Computed properties of SnSi6C (P3m1)

The starting structure is that of Si (P6_3/mmc), with 1/8 of the Si replaced by C and 1/8 of the Si replaced by Sn in one ordered arrangement.

Method
Structure relaxed by PBEsol in our DFT code. Relaxed separately: the hybrid HSE06 (our DFT code) and the machine-learned potential PET-MAD-S 1.6.

Computing times, on virtual CPUs of a shared AMD EPYC server
Method | k-points | One run
PBEsol (our DFT code) | 11×11×3 | 22 s on 1 CPU
r2SCAN (our DFT code) | 11×11×3 | 26 s on 1 CPU
mBEEF (VASP) | 11×11×3 | not given
HSE06 (our DFT code) | 9×9×3 | 46 s on 4 CPUs
PET-MAD-S 1.6 | n/a | under 1 s on 1 CPU
One run is the wall time to compute the 8-atom cell from scratch, at fixed geometry with those k-points, plus any analysis of its bands, orbitals and charges, which differs between methods.

PBEsol: This metal's shear constants change too much with the k-mesh or smearing to give. The formation energy's elemental references include diamond-cubic C. HSE06 tends to make a metal's bands too wide and its moments too large, so a GGA is often nearer to measurement. The density of states is a broadened average over interpolated bands, and can be 20% or more from the value at the Fermi level itself.

Structure
{"space_group": "P3m1 (No. 156)", "abc_angstrom": [3.726, 3.726, 12.631], "angles": [90, 90, 120], "sites": [["C", "1b", 0.3333, 0.6667, 0.9839], ["Si", "1a", 0, 0, 0.0218], ["Si", "1b", 0.3333, 0.6667, 0.2747], ["Si", "1a", 0, 0, 0.2086], ["Si", "1b", 0.3333, 0.6667, 0.4613], ["Si", "1a", 0, 0, 0.5278], ["Si", "1a", 0, 0, 0.7119], ["Sn", "1b", 0.3333, 0.6667, 0.81]]}

Properties
Property | Method and value
Formation energy (eV/atom) | PBEsol gives 0.403, HSE06 gives 0.450, PET-MAD-S 1.6 gives 0.419
Volume per atom (Å³) | PBEsol gives 18.99, HSE06 gives 19.08, PET-MAD-S 1.6 gives 19.14
Bulk modulus (GPa) | PBEsol gives 91, HSE06 gives 94, PET-MAD-S 1.6 gives 88
Density of states at E_F (states/eV per atom) | PBEsol gives 0.19, HSE06 gives 0.13

It has no band gap in PBEsol. It has none in HSE06 either.

Stability
At 0 K, PBEsol finds no imaginary vibration at the zone centre. In PBEsol it is unstable against its elements.